Relaxed structures: TaNbAsP

In TaNbAsP, one Nb atom in 8 was replaced by Mo or Hf. All runs used one cell of 32 atoms, in which the atoms and the lattice relaxed.

TaNbAsP (Pc), relaxed in r2SCAN (VASP):
{"group": "Pc", "cell": {"a": 4.791, "b": 4.798, "c": 6.278, "beta": 112.5}, "sites": [["As", "2a", 0.0855, 0.1229, 0.6675], ["Nb", "2a", 0.5035, 0.1313, 0.4991], ["P", "2a", 0.5815, 0.3737, 0.1637], ["Ta", "2a", 0.9948, 0.3799, 0.0002]]}

Mo substituting for Nb in TaNbAsP (Pc), 1 in 8, relaxed in r2SCAN (VASP):
32
Lattice="-2.395 4.7955 5.7717 -2.3888 -4.7929 5.7721 9.5745 -0.0062 0.0028" pbc="T T T"
As 3.59 0.581 1.926
As 8.377 0.585 1.914
Ta -1.177 -1.818 2.896
Ta 3.603 -1.833 2.884
Nb 1.181 0.63 2.892
Nb 5.975 0.619 2.892
P 0.008 -2.971 4.834
P 4.793 -3.004 4.823
As 2.366 -0.593 4.818
As 7.198 -0.587 4.821
P 0.002 1.769 4.835
P 4.792 1.785 4.825
Ta -2.356 -2.963 5.769
Ta 2.425 -2.979 5.775
Mo -0.021 -0.631 5.777
Nb 4.769 -0.628 5.784
Ta -2.378 1.83 5.777
Ta 2.415 1.82 5.771
Nb -0.02 4.169 5.782
Nb 4.765 4.161 5.772
P -1.178 -1.78 7.703
P 3.601 -1.8 7.716
As 1.181 0.574 7.678
As 5.979 0.59 7.702
P -1.2 3.006 7.713
P 3.59 2.999 7.713
Ta -3.558 -1.824 8.657
Ta 1.218 -1.82 8.654
Nb -1.208 0.627 8.656
Nb 3.566 0.618 8.654
As -0.006 -0.59 10.58
As 4.787 -0.591 10.576

Mo substituting for Nb in TaNbAsP (Pc), 1 in 8, relaxed in PBE (VASP):
32
Lattice="-2.4051 4.8153 5.7754 -2.3978 -4.8123 5.776 9.6127 -0.0073 0.0028" pbc="T T T"
As 3.601 0.58 1.928
As 8.407 0.585 1.914
Ta -1.179 -1.826 2.897
Ta 3.62 -1.843 2.886
Nb 1.182 0.635 2.892
Nb 5.996 0.623 2.892
P 0.012 -2.988 4.84
P 4.816 -3.02 4.829
As 2.373 -0.593 4.821
As 7.222 -0.588 4.824
P 0.004 1.774 4.842
P 4.814 1.79 4.832
Ta -2.363 -2.973 5.771
Ta 2.438 -2.99 5.779
Mo -0.023 -0.638 5.778
Nb 4.785 -0.634 5.785
Ta -2.385 1.84 5.78
Ta 2.428 1.83 5.775
Nb -0.024 4.183 5.783
Nb 4.781 4.175 5.774
P -1.179 -1.785 7.711
P 3.619 -1.805 7.724
As 1.183 0.574 7.683
As 5.999 0.589 7.707
P -1.203 3.021 7.721
P 3.607 3.013 7.722
Ta -3.568 -1.833 8.662
Ta 1.227 -1.83 8.658
Nb -1.216 0.633 8.659
Nb 3.578 0.622 8.658
As -0.008 -0.59 10.586
As 4.803 -0.591 10.583

Hf substituting for Nb in TaNbAsP (Pc), 1 in 8, relaxed in r2SCAN (VASP):
32
Lattice="-2.3942 4.804 5.8236 -2.4069 -4.8086 5.8222 9.596 0.0127 -0.0026" pbc="T T T"
As 3.587 0.604 1.931
As 8.386 0.6 1.938
Ta -1.175 -1.836 2.905
Ta 3.63 -1.817 2.915
Nb 1.178 0.629 2.914
Nb 5.965 0.646 2.913
As 2.419 -0.583 4.832
As 7.158 -0.585 4.83
P -0.002 -3.045 4.857
P 4.791 -3.002 4.871
P 0.006 1.831 4.86
P 4.8 1.809 4.871
Ta -2.389 -2.992 5.831
Ta 2.412 -2.968 5.824
Hf -0.023 -0.629 5.823
Nb 4.777 -0.623 5.821
Ta -2.362 1.817 5.826
Ta 2.431 1.838 5.828
Nb -0.019 4.176 5.824
Nb 4.786 4.185 5.834
As 5.992 0.596 7.749
P -1.218 -1.817 7.787
P 3.592 -1.788 7.776
As 1.208 0.609 7.766
P -1.196 3.004 7.779
P 3.605 3.015 7.781
Ta -3.582 -1.83 8.736
Ta 1.233 -1.83 8.747
Nb -1.227 0.635 8.74
Nb 3.578 0.643 8.745
As -0.006 -0.586 10.665
As 4.784 -0.587 10.669

Hf substituting for Nb in TaNbAsP (Pc), 1 in 8, relaxed in PBE (VASP):
32
Lattice="-2.4062 4.8256 5.8166 -2.4199 -4.8327 5.8168 9.6413 0.0137 -0.0046" pbc="T T T"
As 3.599 0.605 1.927
As 8.422 0.6 1.936
Ta -1.179 -1.848 2.899
Ta 3.65 -1.826 2.91
Nb 1.181 0.635 2.908
Nb 5.991 0.653 2.905
As 2.428 -0.582 4.826
As 7.186 -0.588 4.821
P -0.003 -3.065 4.855
P 4.816 -3.019 4.869
P 0.009 1.836 4.857
P 4.825 1.812 4.869
Ta -2.399 -3.005 5.823
Ta 2.426 -2.98 5.814
Hf -0.027 -0.636 5.811
Nb 4.795 -0.63 5.811
Ta -2.372 1.826 5.816
Ta 2.444 1.848 5.819
Nb -0.022 4.191 5.814
Nb 4.804 4.201 5.822
As 6.018 0.594 7.739
P -1.222 -1.824 7.785
P 3.608 -1.793 7.771
As 1.209 0.607 7.759
P -1.199 3.019 7.774
P 3.625 3.032 7.774
Ta -3.599 -1.842 8.726
Ta 1.237 -1.84 8.738
Nb -1.235 0.637 8.73
Nb 3.594 0.649 8.733
As -0.012 -0.588 10.656
As 4.801 -0.589 10.657
